Tetragonal ZrMoN from first principles

The starting structure is a calculated one from the Alexandria database (agm002165044).

Method
r2SCAN: meta-GGA DFT (our DFT code), gave the structure
HSE06: hybrid DFT (our DFT code), at the r2SCAN geometry
PBEsol: plane-wave DFT (our DFT code), relaxed for itself
PET-OMAD-S: machine-learned potential, relaxed for itself

Computing times, on virtual CPUs of a shared Intel Xeon server
Method | k-points | One run
r2SCAN (our DFT code) | 13×13×5 | 3.9 min on 1 CPU
r2SCAN (VASP) | 13×13×5 | not given
PBEsol (our DFT code) | 13×13×5 | 81 s on 1 CPU
r2SCAN-L (VASP) | 13×13×5 | not given
MVS (VASP) | 13×13×5 | not given
HSE06 (our DFT code) | 12×12×5 | 1.7 min on 6 CPUs
PET-OMAD-S | n/a | under 1 s on 1 CPU
One run is the wall time to compute the 6-atom cell from scratch, at fixed geometry with those k-points, plus any analysis of its bands, orbitals and charges, which differs between methods.

HSE06 tends to make a metal's bands too wide and its moments too large, so a GGA is often nearer to measurement. The density of states is a broadened average over interpolated bands, and can be 20% or more from the value at the Fermi level itself.

Structure
The crystal is tetragonal (P4/nmm). Its primitive cell in POSCAR format:
ZrMoN
1.0
3.2135 0 0
0 3.2135 0
0 0 7.819
N Zr Mo
2 2 2
Direct
0.5 0 0.8657
0 0.5 0.1343
0.5 0 0.1572
0 0.5 0.8428
0.5 0 0.5842
0 0.5 0.4158

Properties
Property | r2SCAN | HSE06 | PBEsol | PET-OMAD-S
Formation energy (eV/atom) | −1.282 | n/a | −1.265 | −1.287
Volume per atom (Å³) | 13.46 | n/a | 13.17 | 13.13
Bulk modulus (GPa) | n/a | n/a | 263 | 246
Density of states at E_F (states/eV per atom) | 0.40 | 0.31 | 0.44 | n/a
Shear modulus (GPa) | n/a | n/a | 145 | 133
Debye temperature from elasticity (K) | n/a | n/a | 580 | 557
Highest phonon at Γ (cm⁻¹) | n/a | n/a | 564 | 555

It has no band gap in r2SCAN, and the states at the Fermi level are mainly Mo d and Zr d. It has none in HSE06 either.

Stability
At 0 K, PBEsol finds no imaginary vibration at the zone centre.